Relaxed structures: Co2Pt7

In Co2Pt7, every Pt atom was replaced by Cu or Pd. Each began in the structure of Co2Pt7, and the atoms and the lattice relaxed within its symmetry.

Co2Pt7 (P-31m), spin-polarized, relaxed in LDA (Quantum ESPRESSO):
{"group": "P-31m", "cell": {"a": 4.682, "c": 6.587}, "sites": [["Co", "2c", "1/3", "2/3", 0], ["Pt", "1a", 0, 0, 0], ["Pt", "6k", 0, 0.3385, 0.3225]]}

Co2Cu7 (P-31m), spin-polarized, relaxed in LDA (Quantum ESPRESSO):
{"group": "P-31m", "cell": {"a": 4.257, "c": 6.11}, "sites": [["Co", "2c", "1/3", "2/3", 0], ["Cu", "1a", 0, 0, 0], ["Cu", "6k", 0, 0.3337, 0.332]]}

Co2Pd7 (P-31m), spin-polarized, relaxed in LDA (Quantum ESPRESSO):
{"group": "P-31m", "cell": {"a": 4.645, "c": 6.489}, "sites": [["Co", "2c", "1/3", "2/3", 0], ["Pd", "1a", 0, 0, 0], ["Pd", "6k", 0, 0.3387, 0.3243]]}

Co2Cu7 (P-31m), held on the lattice of Co2Pt7, spin-polarized, relaxed in PBEsol (VASP) (doubtful):
{"group": "P-31m", "cell": {"a": 4.715, "c": 6.643}, "sites": [["Co", "2c", "1/3", "2/3", 0], ["Cu", "1a", 0, 0, 0], ["Cu", "6k", 0, 0.3359, 0.3282]]}

Co2Cu7 (P-31m), held on the lattice of Co2Pt7, spin-polarized, relaxed in LDA (Quantum ESPRESSO):
{"group": "P-31m", "cell": {"a": 4.682, "c": 6.588}, "sites": [["Co", "2c", "1/3", "2/3", 0], ["Cu", "1a", 0, 0, 0], ["Cu", "6k", 0, 0.337, 0.327]]}
